ZrNb2MoS8 (Imm2)

The starting structure is that of MoS2 (P6_3/mmc), with 1/2 of the Mo replaced by Nb and 1/4 of the Mo replaced by Zr in one ordered arrangement.

The geometry is from r2SCAN+D3(BJ) (VASP, 450 eV cutoff) under symmetry constraints.

Computing times, on virtual CPUs of a shared Intel Xeon server
Method | k-points | One run
r2SCAN+D3(BJ) (VASP) | 9×9×9 | 3.3 min on 12 CPUs
One run is the wall time to compute the 12-atom cell from scratch, at fixed geometry with those k-points, plus any analysis of its bands, orbitals and charges, which differs between methods.

The formation energy's elemental references include the S8 molecule. The density of states is a broadened average over interpolated bands, and can be 20% or more from the value at the Fermi level itself.

The crystal is orthorhombic (Imm2). Its primitive cell in extended XYZ format, in Å:
12
Lattice="-3.3326 0 0 0 0 -5.8325 1.6663 -12.1703 -2.9163" pbc="T T T"
S -1.666 -10.649 -6.902
S 0 -7.629 -1.951
S 0 -1.521 -3.986
S 0 -4.539 -1.955
S 0 -10.574 -3.798
S -1.666 -7.631 -4.871
S -1.666 -1.597 -0.882
S -1.666 -4.541 -4.867
Zr 0 0 -1.88
Nb -1.666 -6.082 -6.808
Nb 0 -6.089 -3.892
Mo -1.666 0 -4.868

Property | r2SCAN+D3(BJ)
Formation energy (eV/atom) | −1.244
Volume per atom (Å³) | 19.71
Density of states within 0.4 eV of E_F (states/eV per atom) | 0.61

It has no band gap in r2SCAN+D3(BJ), and the states at the Fermi level are mainly Nb d and S p.